Computed properties of IrCoCu2Al6 (P3m1)

The starting structure is that of CoCu3Al6 (P3m1), with 1/3 of the Cu replaced by Ir in one ordered arrangement.

Structure relaxed by r2SCAN in our DFT code. Relaxed separately: PBEsol (our DFT code), the machine-learned potential SevenNet-l3i5 and mBEEF (VASP).

Computing times, on virtual CPUs of a shared AMD EPYC server
Method | k-points | One run
r2SCAN (our DFT code) | 8×8×3 | 34 s on 1 CPU
r2SCAN (VASP) | 8×8×3 | not given
PBEsol (our DFT code) | 8×8×3 | 28 s on 1 CPU
r2SCAN+rVV10 (our DFT code) | 8×8×3 | 2 min on 1 CPU
mBEEF (VASP) | 8×8×3 | not given
HSE06 (our DFT code) | 8×8×3 | 67 s on 4 CPUs
SevenNet-l3i5 | n/a | under 1 s on 1 CPU
One run is the wall time to compute the 10-atom cell from scratch, at fixed geometry with those k-points, plus any analysis of its bands, orbitals and charges, which differs between methods.

The properties listed below are for a state with no moment on Co. mBEEF is a meta-GGA that was fitted to molecules, solids and adsorption together. The density of states is a broadened average over interpolated bands, and can be 20% or more from the value at the Fermi level itself.

The crystal is trigonal, P3m1 (No. 156), with a = 4.096 Å, c = 10.039 Å. Its sites are Al 1a (0, 0, 0.8095), 1a (0, 0, 0.3304), 1b (1/3, 2/3, 0.6739), 1b (1/3, 2/3, 0.1793), 1c (2/3, 1/3, 0.9777), 1c (2/3, 1/3, 0.5271); Co 1a (0, 0, 0.5662); Cu 1a (0, 0, 0.0816), 1b (1/3, 2/3, 0.4262); Ir 1b (1/3, 2/3, 0.9280).

Formation energy (eV/atom): r2SCAN gives −0.510, PBEsol gives −0.483, SevenNet-l3i5 gives −0.510, mBEEF gives −0.553
Bulk modulus (GPa): PBEsol gives 137, SevenNet-l3i5 gives 126
Density of states within 0.4 eV of E_F (states/eV per atom): r2SCAN gives 0.26, PBEsol gives 0.29, mBEEF gives 0.28
Shear modulus (GPa): PBEsol gives 81, SevenNet-l3i5 gives 43

At 0 K, PBEsol finds no imaginary vibration at the zone centre.